Tetragonal Lu6V6Cu16Al from first principles

The starting structure is that of Dy6Cu16Al7 (Fm-3m), with the Al on one of its sites replaced by V, and Dy replaced by Lu.

Method
VASP relaxed the atoms and the lattice in PBE, with PBE PAW potentials (Al, V_pv, Cu, Lu_3), a 520 eV cutoff, Gaussian smearing of 0.1 eV and 4×4×4 k-points along the computed cell's own vectors. The spins are collinear and spin–orbit coupling is left out, so no moment has an orbital part. An atom's moment is the part within a sphere round it, so the atoms' moments needn't add up to the cell's. In a test, such moments on V to Ni lay typically 0.2 to 0.4 μB from measured ordered moments. In a test, a search of spin orders like the one below ended with antiparallel spins for three in four known antiferromagnets, and with parallel ones for seven in eight ferromagnets.

Computing times, on virtual CPUs of a shared Intel Xeon server
Method | k-points | Work | Runs | Total CPU time
PBE (VASP) | 4×4×4 | 1 cell of 29 atoms, relaxed | 6 | 17 h
A total includes any relaxation, mostly from another method's geometry, and further runs for band edges, spin states, other properties or references, whose cells and meshes can differ.

The relaxed crystal lies within 0.1 Å of the higher symmetry Fm-3m. In a test of crystals so near a higher symmetry, about one in twenty had stopped over 1 meV per atom short of its minimum. The PBE formation energy is against the pure elements, each relaxed by the same method, and has no fitted corrections. In a test on known compounds, such values lay typically 0.05 eV per atom from measured enthalpies, and over 0.18 in one case of ten. It doesn't show whether the crystal is stable against other compounds.

Structure
The crystal is tetragonal (I4/mmm). Its 29-atom cell in fractional coordinates:
a, b, c = 8.665, 8.652, 8.665 Å; α, β, γ = 60.05°, 59.9°, 60.05°
Al 0 0 0
V 0 0 0.5
V 0.5 0 0.5
V 0 0.5 0.5
V 0.5 0.5 0
V 0 0.5 0
V 0.5 0 0
Cu 0.8801 0.8787 0.3625
Cu 0.8787 0.3625 0.8787
Cu 0.3625 0.8787 0.8801
Cu 0.8787 0.8801 0.8787
Cu 0.1199 0.1213 0.6375
Cu 0.1213 0.6375 0.1213
Cu 0.6375 0.1213 0.1199
Cu 0.1213 0.1199 0.1213
Cu 0.6738 0.6732 0.9799
Cu 0.6732 0.9799 0.6732
Cu 0.9799 0.6732 0.6738
Cu 0.6732 0.6738 0.6732
Cu 0.3262 0.3268 0.0201
Cu 0.3268 0.0201 0.3268
Cu 0.0201 0.3268 0.3262
Cu 0.3268 0.3262 0.3268
Lu 0.7089 0.7089 0.2911
Lu 0.2916 0.7084 0.2916
Lu 0.7089 0.2911 0.2911
Lu 0.2911 0.2911 0.7089
Lu 0.7084 0.2916 0.7084
Lu 0.2911 0.7089 0.7089

Spin moments in μB, in the same order of atoms:
PBE: 0.00 1.75 1.73 −1.75 1.75 −1.73 −1.75 0.02 −0.02 0.02 −0.02 0.02 −0.02 0.02 −0.02 0.00 0.00 0.00 0.00 0.00 0.00 0.00 0.00 0.01 0.00 −0.01 0.01 0.00 −0.01

Results
Net spin moment of the 29-atom cell: PBE gives 0.00 μB
Formation energy: PBE gives −0.042 eV/atom
Volume: PBE gives 15.84 Å³ per atom

In PBE the state given has antiparallel spins that cancel, and no gap or one of under 0.1 eV. Its spins started with sizes of 2.5 μB on V. The crystal was first relaxed from a start with parallel spins, and two other patterns of signs were then tried at that geometry. The lower lay 21 meV per atom of V below the first state, so it was relaxed in its turn and is the one given. The first had parallel spins, with a net moment of 12.68 μB for this cell. An order that wasn't tried may lie lower. The relaxation kept the symmetry of the atoms and their starting spins. Any distortions of under 0.02 Å were then averaged out. The crystal started in the space group Fm-3m and ended in I4/mmm. That change may belong to this one state at 0 K, and need not be seen in a sample.